Relaxed structures from a DFT study of La on Zn's site in ZnInGaO4 (R3m)

They can include metastable forms and reference structures, such as a clean host or a free molecule. Learned potentials proposed many of the starting structures, and made any amorphous part.

A periodic cell (Ga9In9LaO36Zn8, charge +1), relaxed in r2SCAN:
63
Lattice="-4.966 -8.6013 0 4.966 -8.6013 0 -1.6553 -4.7785 8.5883" pbc="T T T"
Zn -0.017 -11.46 0.043
Zn 0.002 -5.738 0.019
O 1.675 -6.703 0.54
O 0.009 -15.063 0.632
O -1.659 -12.43 0.577
O 1.662 -12.431 0.574
O -3.132 -9.663 0.617
O 3.111 -9.685 0.635
O 0.001 -9.554 0.576
O -1.685 -6.691 0.557
O -0.016 -3.8 0.557
O 0.003 -17.207 2.421
O -1.678 -14.323 2.537
Ga 1.635 -12.414 2.515
O -3.3 -11.475 2.529
O -0.019 -11.458 2.458
O -1.645 -8.609 2.53
O 1.63 -8.588 2.539
Ga -1.651 -6.708 2.513
Ga 1.664 -6.695 2.525
O 0.01 -5.74 2.492
Ga 0.017 -3.818 2.513
Ga -0.021 -15.253 2.573
O 1.664 -14.337 2.621
Ga -1.658 -12.422 2.56
O 3.314 -11.48 2.622
Ga -3.272 -9.581 2.593
Ga -0.004 -9.557 2.56
Ga 3.262 -9.562 2.575
O -4.895 -12.415 4.437
O 1.569 -12.375 4.434
O -1.628 -6.756 4.437
O -1.639 -18.087 4.482
O -3.274 -15.313 4.478
O -0.054 -15.344 4.482
O -1.642 -12.425 4.511
O 0.006 -9.569 4.511
O -3.333 -9.544 4.511
In 1.628 -14.348 5.33
In 3.308 -11.439 5.332
In 0.039 -5.756 5.389
In -0.007 -17.2 5.626
In -1.664 -14.336 5.583
In -3.306 -11.473 5.559
In -0.005 -11.466 5.593
In -1.649 -8.604 5.559
In 1.652 -8.595 5.583
O -1.666 -4.772 6.255
O -3.352 -13.385 6.615
O 0.044 -13.404 6.599
O -5.003 -10.552 6.594
O -1.669 -10.505 6.645
O 1.697 -10.538 6.599
O -3.296 -7.592 6.594
O -0.016 -7.606 6.616
O -1.663 -16.242 6.661
La -1.662 -4.781 8.449
Zn -4.93 -10.454 8.539
Zn -3.347 -7.711 8.54
Zn -3.238 -13.385 8.571
Zn -0.079 -13.385 8.554
Zn 1.621 -10.446 8.554
Zn 0.037 -7.713 8.572

A periodic cell (Ga25In25LaO100Zn24, charge +1), relaxed in r2SCAN:
175
Lattice="-8.2766 -4.7785 8.5883 0 9.557 8.5883 -8.2766 4.7785 -8.5883" pbc="T T T"
O -8.277 4.779 -6.161
Ga -9.983 3.797 -6.011
Ga -6.574 3.796 -6.011
Ga -8.28 6.747 -6.012
O -9.924 3.833 -4.1
O -6.636 3.832 -4.099
O -8.281 6.678 -4.1
In -13.245 1.915 -3.044
In -9.935 1.906 -3.04
In -6.623 1.906 -3.037
In -3.316 1.915 -3.039
In -11.599 4.784 -3.038
In -8.28 4.781 -2.995
In -4.962 4.784 -3.037
In -9.942 7.654 -3.038
In -6.618 7.652 -3.04
In -8.28 10.514 -3.044
O -11.593 2.867 -1.983
O -8.28 2.863 -1.976
O -4.967 2.868 -1.98
O -9.941 5.74 -1.977
O -6.619 5.74 -1.976
O -8.279 8.607 -1.983
Zn -9.919 0.014 -0.024
Zn -6.64 0.015 -0.022
Zn -11.59 2.868 -0.012
Zn -8.278 2.87 -0.007
Zn -4.966 2.867 -0.009
Zn -9.932 5.735 -0.008
Zn -6.625 5.735 -0.007
Zn -3.332 5.744 -0.022
Zn -8.278 8.603 -0.012
Zn -4.971 8.584 -0.024
O -13.269 1.901 0.538
O -9.936 1.917 0.548
O -6.621 1.917 0.548
O -3.286 1.898 0.537
O -11.587 4.776 0.547
O -8.279 4.78 0.549
O -4.97 4.776 0.548
O -9.929 7.647 0.547
O -6.628 7.647 0.548
O -8.281 10.541 0.538
Ga -11.58 -0.95 2.522
Ga -4.977 -0.951 2.521
Ga -8.279 -0.939 2.482
O -13.224 0.014 2.532
O -9.933 0.008 2.492
O -6.624 0.007 2.491
O -3.334 0.015 2.535
Ga -13.239 1.916 2.529
Ga -9.933 1.914 2.52
Ga -6.622 1.914 2.521
Ga -3.317 1.916 2.529
O -14.879 2.88 2.538
O -11.591 2.867 2.491
O -8.278 2.868 2.5
O -4.965 2.867 2.491
O -1.679 2.88 2.535
Ga -14.891 4.785 2.522
Ga -11.587 4.779 2.52
Ga -8.277 4.78 2.52
Ga -4.968 4.779 2.521
Ga -1.664 4.786 2.521
O -13.238 5.733 2.491
O -9.933 5.735 2.499
O -6.622 5.736 2.5
O -3.317 5.734 2.491
Ga -13.23 7.639 2.484
Ga -9.931 7.646 2.52
Ga -6.624 7.646 2.52
Ga -3.325 7.64 2.482
O -11.583 8.599 2.492
O -8.278 8.606 2.491
O -4.973 8.599 2.492
Ga -11.589 10.505 2.522
Ga -8.278 10.509 2.529
Ga -4.966 10.505 2.522
O -9.933 11.446 2.538
O -6.624 11.446 2.532
O -8.281 -0.901 4.432
O -13.202 7.623 4.434
O -3.36 7.622 4.432
O -11.584 -0.959 4.475
O -4.976 -0.958 4.474
O -13.243 1.913 4.482
O -9.938 1.914 4.467
O -6.62 1.914 4.468
O -3.316 1.915 4.482
O -14.901 4.79 4.475
O -11.592 4.778 4.466
O -8.28 4.781 4.465
O -4.967 4.777 4.467
O -1.657 4.789 4.474
O -9.933 7.651 4.466
O -6.626 7.651 4.467
O -11.599 10.511 4.475
O -8.278 10.513 4.482
O -4.961 10.513 4.475
In -8.28 -2.827 5.331
In -14.868 8.585 5.34
In -1.691 8.585 5.33
In -9.937 0.005 5.543
In -6.622 0.004 5.542
In -11.59 2.871 5.539
In -8.279 2.867 5.53
In -4.97 2.87 5.542
In -13.243 5.733 5.543
In -9.938 5.738 5.529
In -6.622 5.737 5.53
In -3.314 5.734 5.542
In -11.586 8.603 5.543
In -8.28 8.602 5.539
In -4.973 8.604 5.543
O -9.896 -1.944 6.576
O -6.664 -1.946 6.575
O -11.585 0.956 6.603
O -8.279 0.951 6.599
O -4.975 0.955 6.603
O -13.246 3.83 6.602
O -9.933 3.827 6.588
O -6.627 3.827 6.59
O -3.314 3.832 6.603
O -14.913 6.743 6.578
O -11.596 6.696 6.6
O -8.28 6.69 6.588
O -4.963 6.695 6.599
O -1.646 6.745 6.575
O -13.295 9.544 6.578
O -3.263 9.543 6.576
O -9.94 9.557 6.603
O -6.62 9.556 6.603
Zn -9.982 -1.822 8.539
Zn -6.573 -1.822 8.536
Zn -9.935 3.823 8.545
Zn -6.62 3.823 8.548
Zn -14.85 6.606 8.542
Zn -1.708 6.604 8.536
Zn -8.278 6.694 8.545
Zn -13.146 9.558 8.542
Zn -3.413 9.557 8.539
Zn -8.278 0.953 8.563
Zn -4.949 0.964 8.566
Zn -3.309 3.805 8.566
Zn -11.591 6.693 8.564
Zn -4.964 6.692 8.563
O -9.951 0.037 9.132
O -6.606 0.035 9.133
O -11.585 2.872 9.118
O -8.28 2.873 9.109
O -4.971 2.87 9.118
O -13.224 5.704 9.132
O -9.928 5.732 9.11
O -6.628 5.734 9.11
O -3.333 5.704 9.133
O -11.551 8.601 9.132
O -8.279 8.598 9.118
O -5.007 8.6 9.132
O -8.277 -2.632 9.201
O -14.703 8.49 9.198
O -1.859 8.484 9.201
O -11.61 6.703 11.049
O -8.277 0.934 11.052
Ga -8.278 2.849 11.051
O -9.94 3.821 11.092
O -6.615 3.82 11.086
Ga -9.95 5.746 11.051
Ga -6.606 5.746 11.051
O -8.278 6.699 11.092
O -4.947 6.703 11.052
O -8.276 2.805 12.981
O -9.995 5.771 12.981
O -6.567 5.766 12.981
O -8.282 4.783 14.842
La -8.285 4.783 17.058

A periodic cell (Ga9In9LaO36Zn8, charge +1), relaxed in HSE06:
63
Lattice="-4.966 -8.6013 0 4.966 -8.6013 0 -1.6553 -4.7785 8.5883" pbc="T T T"
Zn -0.016 -11.461 0.032
Zn 0.001 -5.736 0.012
O 1.675 -6.703 0.545
O 0.008 -15.068 0.633
O -1.657 -12.428 0.577
O 1.658 -12.429 0.58
O -3.141 -9.657 0.617
O 3.116 -9.681 0.634
O -0.001 -9.557 0.576
O -1.682 -6.693 0.559
O -0.013 -3.8 0.558
O 0.001 -17.205 2.429
O -1.677 -14.325 2.545
Ga 1.638 -12.416 2.518
O -3.298 -11.476 2.531
O -0.017 -11.459 2.473
O -1.644 -8.61 2.532
O 1.634 -8.589 2.546
Ga -1.651 -6.708 2.512
Ga 1.663 -6.695 2.526
O 0.011 -5.741 2.497
Ga 0.017 -3.819 2.512
Ga -0.016 -15.247 2.574
O 1.667 -14.336 2.617
Ga -1.657 -12.423 2.558
O 3.315 -11.481 2.618
Ga -3.27 -9.582 2.594
Ga -0.003 -9.557 2.558
Ga 3.262 -9.569 2.575
O -4.902 -12.415 4.438
O 1.578 -12.381 4.438
O -1.632 -6.751 4.437
O -1.642 -18.095 4.482
O -3.275 -15.313 4.482
O -0.049 -15.337 4.482
O -1.645 -12.425 4.509
O 0.005 -9.567 4.51
O -3.331 -9.547 4.509
In 1.627 -14.351 5.346
In 3.309 -11.438 5.346
In 0.036 -5.755 5.397
In -0.003 -17.202 5.614
In -1.662 -14.333 5.583
In -3.306 -11.473 5.559
In -0.007 -11.465 5.587
In -1.65 -8.604 5.559
In 1.649 -8.598 5.582
O -1.667 -4.772 6.271
O -1.66 -16.244 6.64
O -3.347 -13.384 6.604
O 0.039 -13.4 6.592
O -4.998 -10.545 6.587
O -1.669 -10.505 6.63
O 1.692 -10.536 6.592
O -3.298 -7.601 6.587
O -0.015 -7.611 6.604
Zn -4.928 -10.451 8.54
Zn -3.349 -7.714 8.54
La -1.668 -4.777 8.469
Zn -3.239 -13.384 8.567
Zn -0.083 -13.384 8.554
Zn 1.617 -10.443 8.554
Zn 0.038 -7.71 8.568

A periodic cell (Ga9In9LaO36Zn8, net moment 1 μB), relaxed in HSE06:
63
Lattice="-4.966 -8.6013 0 4.966 -8.6013 0 -1.6553 -4.7785 8.5883" pbc="T T T"
Zn -0.014 -11.462 0.032
Zn 0.002 -5.737 0.014
O 1.676 -6.704 0.545
O 0.011 -15.065 0.629
O -1.658 -12.425 0.575
O 1.66 -12.43 0.581
O -3.144 -9.654 0.609
O 3.114 -9.686 0.631
O -0.003 -9.557 0.575
O -1.682 -6.693 0.561
O -0.013 -3.8 0.561
O -0.002 -17.204 2.427
O -1.677 -14.322 2.538
Ga 1.637 -12.415 2.521
O -3.299 -11.472 2.527
O -0.017 -11.459 2.468
O -1.647 -8.61 2.528
O 1.631 -8.59 2.539
Ga -1.652 -6.708 2.514
Ga 1.663 -6.695 2.527
O 0.01 -5.74 2.494
Ga 0.017 -3.818 2.515
Ga -0.017 -15.247 2.574
O 1.665 -14.334 2.617
Ga -1.658 -12.421 2.558
O 3.313 -11.48 2.618
Ga -3.274 -9.579 2.593
Ga -0.006 -9.557 2.558
Ga 3.261 -9.567 2.575
O -4.9 -12.417 4.438
O 1.578 -12.381 4.442
O -1.63 -6.751 4.438
O -1.643 -18.094 4.481
O -3.274 -15.313 4.48
O -0.051 -15.337 4.48
O -1.644 -12.424 4.508
O 0.004 -9.569 4.508
O -3.33 -9.547 4.507
In 1.626 -14.354 5.345
In 3.311 -11.435 5.347
In 0.04 -5.758 5.398
In 0 -17.203 5.617
In -1.66 -14.331 5.586
In -3.303 -11.472 5.562
In -0.007 -11.465 5.593
In -1.649 -8.607 5.562
In 1.649 -8.6 5.586
O -1.663 -4.774 6.266
O -1.658 -16.246 6.643
O -3.346 -13.386 6.605
O 0.042 -13.401 6.595
O -4.997 -10.548 6.588
O -1.667 -10.506 6.634
O 1.693 -10.539 6.594
O -3.295 -7.6 6.588
O -0.013 -7.612 6.605
La 3.291 -13.375 8.478
Zn -4.925 -10.45 8.537
Zn -3.348 -7.718 8.537
Zn -3.239 -13.382 8.566
Zn -0.085 -13.385 8.556
Zn 1.616 -10.441 8.555
Zn 0.037 -7.71 8.567

A periodic cell (Ga9In9LaO36Zn8, charge +1), relaxed in DD-RSH-CAM:
63
Lattice="-4.966 -8.6013 0 4.966 -8.6013 0 -1.6553 -4.7785 8.5883" pbc="T T T"
Zn -0.014 -11.462 0.036
Zn 0 -5.736 0.015
O 0.008 -15.077 0.64
O -1.656 -12.427 0.585
O 1.659 -12.429 0.593
O -3.147 -9.653 0.624
O 3.124 -9.676 0.641
O 0 -9.558 0.585
O -1.682 -6.694 0.57
O 1.675 -6.703 0.555
O -0.012 -3.799 0.57
O 0 -17.204 2.433
O -1.676 -14.326 2.544
Ga 1.638 -12.416 2.524
O -3.298 -11.476 2.531
O -0.017 -11.46 2.477
O -1.644 -8.61 2.531
O 1.635 -8.59 2.545
Ga -1.651 -6.708 2.517
Ga 1.663 -6.695 2.529
O 0.011 -5.741 2.498
Ga 0.017 -3.819 2.517
Ga -0.015 -15.246 2.578
O 1.666 -14.336 2.615
Ga -1.657 -12.423 2.558
O 3.315 -11.481 2.615
Ga -3.268 -9.583 2.596
Ga -0.004 -9.558 2.559
Ga 3.262 -9.569 2.578
O -4.906 -12.415 4.438
O 1.583 -12.384 4.439
O -1.634 -6.748 4.437
O -1.645 -18.102 4.48
O -3.28 -15.31 4.481
O -0.045 -15.331 4.48
O -1.647 -12.425 4.506
O 0.004 -9.566 4.506
O -3.328 -9.548 4.505
In 1.627 -14.351 5.348
In 3.309 -11.438 5.348
In 0.036 -5.755 5.394
In -0.004 -17.202 5.6
In -1.662 -14.333 5.573
In -3.306 -11.473 5.552
In -0.007 -11.465 5.575
In -1.65 -8.604 5.552
In 1.649 -8.598 5.572
O -1.666 -4.773 6.265
O -1.66 -16.245 6.626
O -3.343 -13.384 6.595
O 0.032 -13.396 6.583
O -4.993 -10.539 6.578
O -1.668 -10.505 6.618
O 1.685 -10.532 6.583
O -3.302 -7.609 6.578
O -0.014 -7.616 6.595
Zn -4.929 -10.448 8.545
Zn -3.351 -7.714 8.545
La -1.667 -4.776 8.474
Zn -3.237 -13.386 8.572
Zn -0.084 -13.386 8.559
Zn 1.618 -10.441 8.559
Zn 0.041 -7.709 8.572

A periodic cell (Ga9In9LaO36Zn8, net moment 1 μB), relaxed in DD-RSH-CAM:
63
Lattice="-4.966 -8.6013 0 4.966 -8.6013 0 -1.6553 -4.7785 8.5883" pbc="T T T"
Zn -0.012 -11.463 0.035
Zn 0 -5.736 0.016
O 0.011 -15.075 0.637
O -1.657 -12.424 0.584
O 1.661 -12.43 0.595
O -3.151 -9.651 0.617
O 3.123 -9.679 0.638
O -0.003 -9.558 0.584
O -1.683 -6.693 0.573
O 1.676 -6.704 0.556
O -0.013 -3.799 0.573
O -0.003 -17.203 2.434
O -1.676 -14.322 2.536
Ga 1.637 -12.415 2.528
O -3.299 -11.473 2.527
O -0.017 -11.459 2.471
O -1.647 -8.61 2.527
O 1.632 -8.591 2.538
Ga -1.652 -6.708 2.52
Ga 1.663 -6.695 2.53
O 0.009 -5.74 2.495
Ga 0.016 -3.818 2.521
Ga -0.017 -15.246 2.578
O 1.663 -14.334 2.615
Ga -1.658 -12.421 2.558
O 3.312 -11.479 2.616
Ga -3.272 -9.58 2.595
Ga -0.005 -9.557 2.559
Ga 3.26 -9.567 2.579
O -4.904 -12.417 4.439
O 1.584 -12.385 4.443
O -1.631 -6.748 4.439
O -1.646 -18.102 4.479
O -3.279 -15.31 4.478
O -0.046 -15.33 4.479
O -1.646 -12.424 4.504
O 0.003 -9.567 4.504
O -3.326 -9.549 4.503
In 1.626 -14.354 5.348
In 3.311 -11.436 5.349
In 0.04 -5.758 5.396
In -0.001 -17.203 5.601
In -1.661 -14.332 5.576
In -3.303 -11.473 5.555
In -0.007 -11.466 5.58
In -1.648 -8.607 5.555
In 1.649 -8.6 5.576
O -1.661 -4.776 6.26
O -1.657 -16.247 6.629
O -3.342 -13.385 6.596
O 0.035 -13.397 6.585
O -4.992 -10.541 6.579
O -1.665 -10.508 6.622
O 1.686 -10.535 6.585
O -3.298 -7.609 6.579
O -0.012 -7.616 6.596
La 3.292 -13.375 8.485
Zn -4.927 -10.448 8.542
Zn -3.351 -7.716 8.542
Zn -3.238 -13.384 8.571
Zn -0.086 -13.387 8.56
Zn 1.618 -10.439 8.56
Zn 0.039 -7.709 8.571
